Relaxed structures: PbHgSe2

Hydrostatic pressure was applied to PbHgSe2. The atoms and the lattice relaxed at each pressure.

PbHgSe2 (R-3m), unstable to distortion according to a learned potential, relaxed in PBE (VASP):
{"group": "R-3m", "cell": {"a": 4.275, "c": 20.557}, "sites": [["Hg", "3a", 0, 0, 0], ["Pb", "3b", 0, 0, 0.5], ["Se", "6c", 0, 0, 0.2561]]}

PbHgSe2 (R-3m), unstable to distortion according to a learned potential, relaxed in LAK (VASP):
{"group": "R-3m", "cell": {"a": 4.337, "c": 20.95}, "sites": [["Hg", "3a", 0, 0, 0], ["Pb", "3b", 0, 0, 0.5], ["Se", "6c", 0, 0, 0.2553]]}

PbHgSe2 (R-3m), at 1.5 GPa, relaxed in PBE (VASP):
{"group": "R-3m", "cell": {"a": 4.238, "c": 20.343}, "sites": [["Hg", "3a", 0, 0, 0], ["Pb", "3b", 0, 0, 0.5], ["Se", "6c", 0, 0, 0.2561]]}

PbHgSe2 (R-3m), at 1.5 GPa, relaxed in LAK (VASP):
{"group": "R-3m", "cell": {"a": 4.298, "c": 20.737}, "sites": [["Hg", "3a", 0, 0, 0], ["Pb", "3b", 0, 0, 0.5], ["Se", "6c", 0, 0, 0.2554]]}

PbHgSe2 (R-3m), at 3 GPa, relaxed in PBE (VASP):
{"group": "R-3m", "cell": {"a": 4.206, "c": 20.149}, "sites": [["Hg", "3a", 0, 0, 0], ["Pb", "3b", 0, 0, 0.5], ["Se", "6c", 0, 0, 0.2561]]}

PbHgSe2 (R-3m), at 3 GPa, relaxed in LAK (VASP):
{"group": "R-3m", "cell": {"a": 4.264, "c": 20.544}, "sites": [["Hg", "3a", 0, 0, 0], ["Pb", "3b", 0, 0, 0.5], ["Se", "6c", 0, 0, 0.2555]]}

PbHgSe2 (R-3m), at 6 GPa, relaxed in PBE (VASP):
{"group": "R-3m", "cell": {"a": 4.153, "c": 19.807}, "sites": [["Hg", "3a", 0, 0, 0], ["Pb", "3b", 0, 0, 0.5], ["Se", "6c", 0, 0, 0.256]]}

PbHgSe2 (R-3m), at 6 GPa, relaxed in LAK (VASP):
{"group": "R-3m", "cell": {"a": 4.208, "c": 20.192}, "sites": [["Hg", "3a", 0, 0, 0], ["Pb", "3b", 0, 0, 0.5], ["Se", "6c", 0, 0, 0.2556]]}
